Relaxed structures: MgCd2S2Se

One point defect at a time was put into MgCd2S2Se: S vacancy (site 4 of 4); Cd vacancy (site 4 of 4); Mg interstitial. The perfect cell has 36 atoms. Its lattice was held, and the atoms relaxed.

MgCd2S2Se (Cm), relaxed in HSE06:
{"group": "Cm", "cell": {"a": 15.38, "b": 4.178, "c": 9.932, "beta": 105.06}, "sites": [["Cd", "2a", 0.0576, 0.5, 0.1011], ["Cd", "2a", 0.1122, 0.5, 0.7218], ["Cd", "2a", 0.3871, 0.5, 0.7794], ["Cd", "2a", 0.4441, 0.5, 0.3947], ["Mg", "2a", 0.2234, 0, 0.4566], ["Mg", "2a", 0.2757, 0, 0.0468], ["S", "2a", 0.015, 0, 0.6574], ["S", "2a", 0.1875, 0.5, 0.9827], ["S", "2a", 0.2366, 0.5, 0.5932], ["S", "2a", 0.4004, 0, 0.9312], ["Se", "2a", 0.0744, 0, 0.267], ["Se", "2a", 0.3403, 0, 0.3143]]}

MgCd2S2Se (Cm), relaxed in PBEsol:
{"group": "Cm", "cell": {"a": 15.25, "b": 4.149, "c": 9.858, "beta": 105.14}, "sites": [["Cd", "2a", 0.0574, 0.5, 0.1005], ["Cd", "2a", 0.1116, 0.5, 0.7217], ["Cd", "2a", 0.3877, 0.5, 0.7795], ["Cd", "2a", 0.4444, 0.5, 0.3947], ["Mg", "2a", 0.2235, 0, 0.4581], ["Mg", "2a", 0.2756, 0, 0.0461], ["S", "2a", 0.0149, 0, 0.657], ["S", "2a", 0.1865, 0.5, 0.9821], ["S", "2a", 0.2367, 0.5, 0.5956], ["S", "2a", 0.401, 0, 0.9301], ["Se", "2a", 0.074, 0, 0.266], ["Se", "2a", 0.3407, 0, 0.3147]]}

MgCd2S2Se (Cm), relaxed in r2SCAN:
{"group": "Cm", "cell": {"a": 15.376, "b": 4.172, "c": 9.917, "beta": 105.09}, "sites": [["Cd", "2a", 0.0575, 0.5, 0.1004], ["Cd", "2a", 0.1122, 0.5, 0.7217], ["Cd", "2a", 0.387, 0.5, 0.7794], ["Cd", "2a", 0.4443, 0.5, 0.3947], ["Mg", "2a", 0.2234, 0, 0.4564], ["Mg", "2a", 0.2757, 0, 0.0471], ["S", "2a", 0.0149, 0, 0.6578], ["S", "2a", 0.1877, 0.5, 0.9828], ["S", "2a", 0.2365, 0.5, 0.593], ["S", "2a", 0.4002, 0, 0.9313], ["Se", "2a", 0.0744, 0, 0.2669], ["Se", "2a", 0.3403, 0, 0.3144]]}

A neutral S vacancy (site 4 of 4) in MgCd2S2Se (Cm), 36-atom cell, relaxed in HSE06:
35
Lattice="-7.6902 -6.2669 -0.0054 7.6902 -6.2669 0.0054 -2.5865 0 9.5891" pbc="T T T"
Mg -3.536 -6.267 0.416
Mg 4.203 -8.62 0.544
Cd 1.097 -6.267 0.525
Mg 4.203 -3.914 0.544
Cd 0.582 -10.405 1.015
Cd 0.582 -2.129 1.015
Se 0.511 -8.204 2.43
Se 0.511 -4.33 2.43
Se -7.262 -6.267 2.549
Se -3.285 -6.267 2.99
Se -3.277 -10.415 3.063
Se -3.277 -2.119 3.063
Cd -1.787 -8.287 3.77
Cd 5.799 -6.267 3.789
Cd -1.787 -4.247 3.77
Mg 2.167 -8.308 4.4
Mg -5.448 -6.267 4.365
Mg 2.167 -4.225 4.4
S -5.624 -8.366 5.659
S -5.624 -4.167 5.659
S 1.938 -6.267 5.821
S -1.452 -8.305 6.307
S -9.208 -6.267 6.302
S -1.452 -4.229 6.307
Cd -0.187 -10.424 6.881
Cd -0.187 -2.11 6.881
Cd -3.758 -8.333 7.423
Cd -3.758 -4.201 7.423
Cd -0.195 -6.267 7.503
Cd 3.88 -6.267 7.45
S -3.978 -10.438 8.927
S -3.918 -6.267 8.905
S -3.978 -2.096 8.927
S -7.404 -8.305 9.397
S -7.404 -4.229 9.397

A neutral S vacancy (site 4 of 4) in MgCd2S2Se (Cm), 36-atom cell, relaxed in PBEsol:
35
Lattice="-7.6251 -6.2238 0.0017 7.6251 -6.2238 -0.0017 -2.5733 0 9.5159" pbc="T T T"
Mg -3.491 -6.224 0.41
Mg 4.097 -8.475 0.507
Cd 1.115 -6.224 0.506
Mg 4.097 -3.973 0.507
Cd 0.563 -10.337 0.996
Cd 0.563 -2.11 0.996
Se 0.516 -8.135 2.386
Se 0.516 -4.313 2.386
Se -7.206 -6.224 2.529
Se -3.243 -10.336 3.046
Se -3.249 -6.224 2.978
Se -3.243 -2.112 3.046
Cd -1.758 -8.23 3.736
Cd -1.758 -4.218 3.736
Cd 5.745 -6.224 3.752
Mg 2.147 -8.251 4.377
Mg -5.405 -6.224 4.353
Mg 2.147 -4.197 4.377
S -5.584 -8.31 5.646
S -5.584 -4.138 5.646
S 1.9 -6.224 5.805
S -1.435 -8.234 6.262
S -9.132 -6.224 6.258
S -1.435 -4.214 6.262
Cd -0.2 -10.351 6.834
Cd -0.2 -2.096 6.834
Cd -3.722 -8.284 7.376
Cd -0.188 -6.224 7.447
Cd 3.857 -6.224 7.392
Cd -3.722 -4.164 7.376
S -3.847 -6.224 8.84
S -3.96 -10.371 8.854
S -3.96 -2.076 8.854
S -7.367 -8.252 9.329
S -7.367 -4.196 9.329

A neutral S vacancy (site 4 of 4) in MgCd2S2Se (Cm), 36-atom cell, relaxed in r2SCAN:
35
Lattice="-7.6881 -6.2585 -0.004 7.6881 -6.2585 0.004 -2.5875 0 9.574" pbc="T T T"
Mg -3.532 -6.258 0.418
Mg 4.19 -8.593 0.541
Cd 1.113 -6.258 0.513
Mg 4.19 -3.924 0.541
Cd 0.577 -10.392 1.004
Cd 0.577 -2.125 1.004
Se 0.512 -8.188 2.419
Se 0.512 -4.329 2.419
Se -7.26 -6.258 2.545
Se -3.286 -6.258 2.988
Se -3.277 -10.4 3.062
Se -3.277 -2.117 3.062
Cd -1.781 -8.273 3.764
Cd 5.801 -6.258 3.783
Cd -1.781 -4.244 3.764
Mg 2.165 -8.297 4.391
Mg -5.447 -6.258 4.359
Mg 2.165 -4.22 4.391
S -5.624 -8.355 5.65
S -5.624 -4.162 5.65
S 1.925 -6.258 5.812
S -1.449 -8.281 6.302
S -9.205 -6.258 6.298
S -1.449 -4.236 6.302
Cd -0.19 -10.405 6.869
Cd -0.19 -2.112 6.869
Cd -3.757 -8.321 7.412
Cd 3.878 -6.258 7.429
Cd -3.757 -4.196 7.412
Cd -0.183 -6.258 7.52
S -3.987 -10.426 8.911
S -3.911 -6.258 8.902
S -3.987 -2.091 8.911
S -7.404 -8.295 9.384
S -7.404 -4.222 9.384

A neutral Cd vacancy (site 4 of 4) in MgCd2S2Se (Cm), 36-atom cell, relaxed in HSE06:
35
Lattice="-7.6902 -6.2669 -0.0054 7.6902 -6.2669 0.0054 -2.5865 0 9.5891" pbc="T T T"
Mg -3.544 -6.267 0.368
Mg 4.131 -8.282 0.507
Mg 4.131 -4.251 0.507
Cd 0.653 -10.624 0.731
Cd 0.653 -1.91 0.731
Se -7.313 -6.267 2.524
Se 0.484 -7.466 2.608
Se 0.484 -5.068 2.608
Se -3.404 -6.267 2.959
Se -3.18 -10.347 3.068
Se -3.18 -2.187 3.068
Cd -1.827 -8.177 3.809
Cd -1.827 -4.357 3.809
Cd 5.719 -6.267 3.858
Mg 2.287 -8.216 4.398
Mg -5.5 -6.267 4.377
Mg 2.287 -4.318 4.398
S -5.648 -8.42 5.579
S -5.648 -4.113 5.579
S 2.151 -6.267 5.839
S -1.478 -8.311 6.316
S -1.478 -4.223 6.316
S -9.139 -6.267 6.355
Cd -0.147 -10.39 6.892
Cd -0.147 -2.144 6.892
Cd -0.144 -6.267 7.131
Cd -3.801 -8.253 7.417
Cd -3.801 -4.281 7.417
Cd 3.948 -6.267 7.57
S -3.946 -10.365 8.922
S -4.019 -6.267 8.865
S -3.946 -2.168 8.922
S -7.334 -8.401 9.418
S -7.334 -4.133 9.418
S 0.413 -6.267 9.534

A neutral Cd vacancy (site 4 of 4) in MgCd2S2Se (Cm), 36-atom cell, relaxed in PBEsol:
35
Lattice="-7.6251 -6.2238 0.0017 7.6251 -6.2238 -0.0017 -2.5733 0 9.5159" pbc="T T T"
Mg -3.495 -6.224 0.36
Mg 4.087 -8.214 0.5
Mg 4.087 -4.234 0.5
Cd 0.637 -10.558 0.724
Cd 0.637 -1.89 0.724
Se 0.49 -7.434 2.515
Se -7.266 -6.224 2.521
Se 0.49 -5.014 2.515
Se -3.369 -6.224 2.945
Se -3.141 -10.257 3.057
Se -3.141 -2.191 3.057
Cd -1.768 -8.108 3.768
Cd 5.652 -6.224 3.825
Cd -1.768 -4.339 3.768
Mg 2.251 -8.163 4.355
Mg -5.455 -6.224 4.372
Mg 2.251 -4.284 4.355
S -5.612 -8.365 5.568
S -5.612 -4.083 5.568
S 2.104 -6.224 5.809
S -1.471 -8.246 6.264
S -9.067 -6.224 6.312
S -1.471 -4.202 6.264
Cd -0.168 -10.314 6.845
Cd -0.168 -2.134 6.845
Cd -0.154 -6.224 7.092
Cd -3.772 -8.184 7.361
Cd -3.772 -4.263 7.361
Cd 3.922 -6.224 7.5
S -3.926 -10.291 8.836
S -3.921 -6.224 8.835
S -3.926 -2.156 8.836
S -7.285 -8.343 9.349
S -7.285 -4.104 9.349
S 0.314 -6.224 9.499

A neutral Cd vacancy (site 4 of 4) in MgCd2S2Se (Cm), 36-atom cell, relaxed in r2SCAN:
35
Lattice="-7.6881 -6.2585 -0.004 7.6881 -6.2585 0.004 -2.5875 0 9.574" pbc="T T T"
Mg -3.542 -6.258 0.374
Mg 4.13 -8.274 0.509
Mg 4.13 -4.243 0.509
Cd 0.645 -10.583 0.742
Cd 0.645 -1.934 0.742
Se -7.319 -6.258 2.522
Se 0.495 -7.47 2.567
Se 0.495 -5.047 2.567
Se -3.403 -6.258 2.959
Se -3.173 -10.33 3.068
Se -3.173 -2.186 3.068
Cd -1.806 -8.164 3.789
Cd -1.806 -4.353 3.789
Cd 5.718 -6.258 3.865
Mg 2.287 -8.208 4.382
Mg -5.504 -6.258 4.367
Mg 2.287 -4.309 4.382
S -5.657 -8.41 5.568
S -5.657 -4.107 5.568
S 2.149 -6.258 5.826
S -1.482 -8.295 6.302
S -1.482 -4.222 6.302
S -9.14 -6.258 6.363
Cd -0.154 -10.371 6.89
Cd -0.154 -2.146 6.89
Cd -0.143 -6.258 7.122
Cd -3.806 -8.235 7.397
Cd -3.806 -4.282 7.397
Cd 3.945 -6.258 7.569
S -3.953 -10.342 8.908
S -4.006 -6.258 8.865
S -3.953 -2.175 8.908
S -7.334 -8.391 9.413
S -7.334 -4.126 9.413
S 0.405 -6.258 9.527

A neutral Mg interstitial in MgCd2S2Se (Cm), 36-atom cell, relaxed in HSE06:
37
Lattice="-7.6902 -6.2669 -0.0054 7.6902 -6.2669 0.0054 -2.5865 0 9.5891" pbc="T T T"
Mg 4.171 -8.278 0.387
Mg -3.352 -6.299 0.376
Mg 3.623 -4.091 0.445
Cd 0.582 -6.369 1.013
Cd 0.498 -1.894 1.056
Mg -0.746 -10.562 1.418
Se 0.358 -8.497 2.513
Se 0.464 -4.162 2.488
Se -7.467 -6.259 2.828
Se -3.233 -10.423 2.927
Se -3.286 -6.225 2.95
Se -3.369 -2.148 2.939
Cd -1.914 -8.249 3.823
Cd -1.865 -4.152 3.773
Cd 5.555 -6.393 3.956
Mg 2.179 -8.33 4.314
Mg -5.44 -6.258 4.337
Mg 2.227 -4.163 4.346
S -5.603 -8.339 5.637
S -5.468 -4.151 5.552
S 2.111 -6.248 5.658
S -1.464 -8.35 6.299
S -1.501 -4.124 6.292
S -9.222 -6.177 6.358
Cd -0.014 -10.396 6.707
Cd -0.157 -6.206 6.881
Cd -0.172 -2.034 6.888
Cd -3.761 -8.377 7.417
Cd -3.84 -4.117 7.525
Cd 3.885 -6.098 7.608
S -3.794 -6.305 8.839
S -4.545 -10.285 8.869
S -3.908 -1.986 8.904
S -6.675 -4.166 9.053
Cd -1.329 -11.485 9.394
S -7.506 -8.155 9.422
S 0.234 -6.304 9.4

A neutral Mg interstitial in MgCd2S2Se (Cm), 36-atom cell, relaxed in PBEsol:
37
Lattice="-7.6251 -6.2238 0.0017 7.6251 -6.2238 -0.0017 -2.5733 0 9.5159" pbc="T T T"
Mg 4.078 -8.227 0.399
Mg -3.345 -6.26 0.392
Mg 3.499 -4.013 0.461
Cd 0.543 -6.331 0.993
Cd 0.401 -1.947 1.03
Mg -0.835 -10.409 1.36
Se 0.409 -8.449 2.478
Se 0.49 -4.149 2.476
Se -7.319 -6.144 2.669
Se -3.186 -10.331 2.908
Se -3.312 -2.144 2.939
Se -3.214 -6.202 2.955
Cd -1.83 -8.202 3.821
Cd 5.598 -6.341 3.818
Cd -1.821 -4.135 3.75
Mg 2.186 -8.249 4.331
Mg -5.384 -6.2 4.307
Mg 2.242 -4.147 4.351
S -5.546 -8.266 5.592
S -5.437 -4.122 5.556
S 2.15 -6.199 5.686
S -9.12 -6.156 6.221
S -1.443 -4.108 6.24
S -1.418 -8.3 6.278
Cd -0.025 -10.368 6.723
Cd -0.112 -6.174 6.837
Cd -0.155 -2.005 6.805
Cd -3.707 -8.299 7.346
Cd -3.735 -4.101 7.418
Cd 3.935 -6.033 7.631
S -4.614 -10.142 8.766
S -3.792 -6.235 8.754
S -3.953 -2.033 8.808
S -6.817 -4.158 9.122
Cd -1.447 -11.562 9.265
S -7.538 -8.044 9.334
S 0.197 -6.244 9.341

A neutral Mg interstitial in MgCd2S2Se (Cm), 36-atom cell, relaxed in r2SCAN:
37
Lattice="-7.6881 -6.2585 -0.004 7.6881 -6.2585 0.004 -2.5875 0 9.574" pbc="T T T"
Mg 4.129 -8.275 0.393
Mg -3.37 -6.292 0.391
Mg 3.551 -4.049 0.466
Cd 0.557 -6.375 1.006
Cd 0.425 -1.938 1.058
Mg -0.809 -10.498 1.368
Se 0.385 -8.504 2.505
Se 0.483 -4.176 2.501
Se -7.416 -6.196 2.739
Se -3.224 -10.397 2.918
Se -3.35 -2.152 2.935
Se -3.263 -6.232 2.957
Cd -1.878 -8.244 3.841
Cd -1.852 -4.155 3.773
Cd 5.604 -6.381 3.886
Mg 2.203 -8.309 4.324
Mg -5.433 -6.238 4.314
Mg 2.256 -4.173 4.357
S -5.585 -8.318 5.604
S -5.46 -4.147 5.559
S 2.17 -6.243 5.683
S -1.435 -8.345 6.315
S -9.187 -6.189 6.283
S -1.461 -4.132 6.285
Cd -0.002 -10.411 6.73
Cd -0.1 -6.208 6.876
Cd -0.142 -2.028 6.863
Cd -3.745 -8.351 7.39
Cd -3.783 -4.118 7.483
Cd 3.969 -6.05 7.679
S -4.643 -10.204 8.839
S -3.822 -6.28 8.822
S -3.962 -2.017 8.877
S -6.801 -4.178 9.133
Cd -1.42 -11.546 9.328
S -7.571 -8.102 9.41
S 0.219 -6.285 9.404
